Relaxed structures: Fe5Pt6Ni

One point defect at a time was put into Fe5Pt6Ni: Fe vacancy (site 1 of 3); Fe vacancy (site 2 of 3); Fe-on-Pt antisite (next to 6 Fe, 2 Ni and 4 Pt). The perfect cell has 36 atoms. Its lattice was held, and the atoms relaxed.

A neutral Fe vacancy (site 1 of 3) in Fe5Pt6Ni (Cmmm), 36-atom cell, spin-polarized, relaxed in r2SCAN:
{"group": "Cmmm", "cell": {"a": 11.628, "b": 11.633, "c": 7.359}, "sites": [["Fe", "4g", 0.1795, 0.5, 0], ["Fe", "4h", 0.1572, 0.5, 0.5], ["Fe", "4i", 0, 0.3279, 0], ["Fe", "8p", 0.1671, 0.1579, 0], ["Fe", "8q", 0.1592, 0.169, 0.5], ["Ni", "2d", 0, 0, 0.5], ["Ni", "4j", 0, 0.3339, 0.5], ["Pt", "4l", 0, 0.5, 0.2391], ["Pt", "8n", 0, 0.165, 0.2491], ["Pt", "8o", 0.1662, 0, 0.2642], ["Pt", "16r", 0.1667, 0.3328, 0.253]]}

A neutral Fe vacancy (site 1 of 3) in Fe5Pt6Ni (Cmmm), 36-atom cell, spin-polarized, relaxed in PBEsol:
{"group": "Cmmm", "cell": {"a": 11.402, "b": 11.423, "c": 7.376}, "sites": [["Fe", "4g", 0.1718, 0.5, 0], ["Fe", "4h", 0.1656, 0.5, 0.5], ["Fe", "4i", 0, 0.3316, 0], ["Fe", "8p", 0.1679, 0.164, 0], ["Fe", "8q", 0.1634, 0.1682, 0.5], ["Ni", "2d", 0, 0, 0.5], ["Ni", "4j", 0, 0.3327, 0.5], ["Pt", "4l", 0, 0.5, 0.2471], ["Pt", "8n", 0, 0.1654, 0.248], ["Pt", "8o", 0.1649, 0, 0.2527], ["Pt", "16r", 0.1668, 0.3331, 0.2508]]}

A neutral Fe vacancy (site 2 of 3) in Fe5Pt6Ni (Cmmm), 36-atom cell, spin-polarized, relaxed in r2SCAN:
{"group": "Amm2", "cell": {"a": 7.359, "b": 11.633, "c": 11.628}, "sites": [["Fe", "2a", 0, 0, 0.333], ["Fe", "2a", 0, 0, 0.6641], ["Fe", "2b", 0.5, 0, 0.6761], ["Fe", "2b", 0.5, 0, 0.994], ["Fe", "4d", 0, 0.1594, 0.8381], ["Fe", "4d", 0, 0.1633, 0.1523], ["Fe", "4d", 0, 0.1701, 0.5091], ["Fe", "4e", 0.5, 0.1672, 0.1773], ["Fe", "4e", 0.5, 0.1685, 0.4906], ["Ni", "2b", 0.5, 0, 0.3318], ["Ni", "4e", 0.5, 0.169, 0.8317], ["Pt", "4c", 0.2498, 0, 0.8341], ["Pt", "4c", 0.2569, 0, 0.4996], ["Pt", "4c", 0.2575, 0, 0.1668], ["Pt", "8f", 0.2393, 0.1674, 0.333], ["Pt", "8f", 0.2554, 0.1671, 0.6671], ["Pt", "8f", 0.2594, 0.1657, 0.9996]]}

A neutral Fe vacancy (site 2 of 3) in Fe5Pt6Ni (Cmmm), 36-atom cell, spin-polarized, relaxed in PBEsol:
{"group": "Amm2", "cell": {"a": 7.376, "b": 11.423, "c": 11.402}, "sites": [["Fe", "2a", 0, 0, 0.3309], ["Fe", "2a", 0, 0, 0.6655], ["Fe", "2b", 0.5, 0, 0.673], ["Fe", "2b", 0.5, 0, 0.9962], ["Fe", "4d", 0, 0.1618, 0.1586], ["Fe", "4d", 0, 0.1635, 0.8362], ["Fe", "4d", 0, 0.1688, 0.5041], ["Fe", "4e", 0.5, 0.1674, 0.172], ["Fe", "4e", 0.5, 0.1696, 0.4962], ["Ni", "2b", 0.5, 0, 0.3328], ["Ni", "4e", 0.5, 0.1677, 0.8325], ["Pt", "4c", 0.2485, 0, 0.8342], ["Pt", "4c", 0.252, 0, 0.5], ["Pt", "4c", 0.2551, 0, 0.1663], ["Pt", "8f", 0.245, 0.1669, 0.3331], ["Pt", "8f", 0.2507, 0.1673, 0.667], ["Pt", "8f", 0.2538, 0.1654, 0.9996]]}

A neutral Fe-on-Pt antisite (next to 6 Fe, 2 Ni and 4 Pt) in Fe5Pt6Ni (Cmmm), 36-atom cell, spin-polarized, relaxed in r2SCAN:
{"group": "Cmm2", "cell": {"a": 11.628, "b": 11.633, "c": 7.359}, "sites": [["Fe", "2a", 0, 0, 0.0005], ["Fe", "2b", 0, 0.5, 0.257], ["Fe", "4d", 0.1576, 0.5, 0.4991], ["Fe", "4d", 0.1663, 0.5, 0.0013], ["Fe", "4e", 0, 0.335, 0.9992], ["Fe", "8f", 0.1592, 0.1668, 0.4989], ["Fe", "8f", 0.1734, 0.1679, 0.0005], ["Ni", "2a", 0, 0, 0.5], ["Ni", "4e", 0, 0.3355, 0.4991], ["Pt", "2b", 0, 0.5, 0.7505], ["Pt", "4d", 0.1669, 0, 0.7445], ["Pt", "4d", 0.1677, 0, 0.2565], ["Pt", "4e", 0, 0.1663, 0.7541], ["Pt", "4e", 0, 0.1674, 0.2462], ["Pt", "8f", 0.1634, 0.3358, 0.2568], ["Pt", "8f", 0.1662, 0.333, 0.7418]]}

A neutral Fe-on-Pt antisite (next to 6 Fe, 2 Ni and 4 Pt) in Fe5Pt6Ni (Cmmm), 36-atom cell, spin-polarized, relaxed in PBEsol:
{"group": "Cmm2", "cell": {"a": 11.402, "b": 11.423, "c": 7.376}, "sites": [["Fe", "2a", 0, 0, 0.0005], ["Fe", "2b", 0, 0.5, 0.255], ["Fe", "4d", 0.1602, 0.5, 0.4987], ["Fe", "4d", 0.1649, 0.5, 0.0025], ["Fe", "4e", 0, 0.3353, 0.9997], ["Fe", "8f", 0.1632, 0.1673, 0.499], ["Fe", "8f", 0.1712, 0.1675, 0.0007], ["Ni", "2a", 0, 0, 0.4998], ["Ni", "4e", 0, 0.3366, 0.4978], ["Pt", "2b", 0, 0.5, 0.7498], ["Pt", "4d", 0.167, 0, 0.7477], ["Pt", "4d", 0.1675, 0, 0.2524], ["Pt", "4e", 0, 0.1666, 0.7526], ["Pt", "4e", 0, 0.1673, 0.2475], ["Pt", "8f", 0.1636, 0.3359, 0.2526], ["Pt", "8f", 0.1664, 0.3332, 0.747]]}
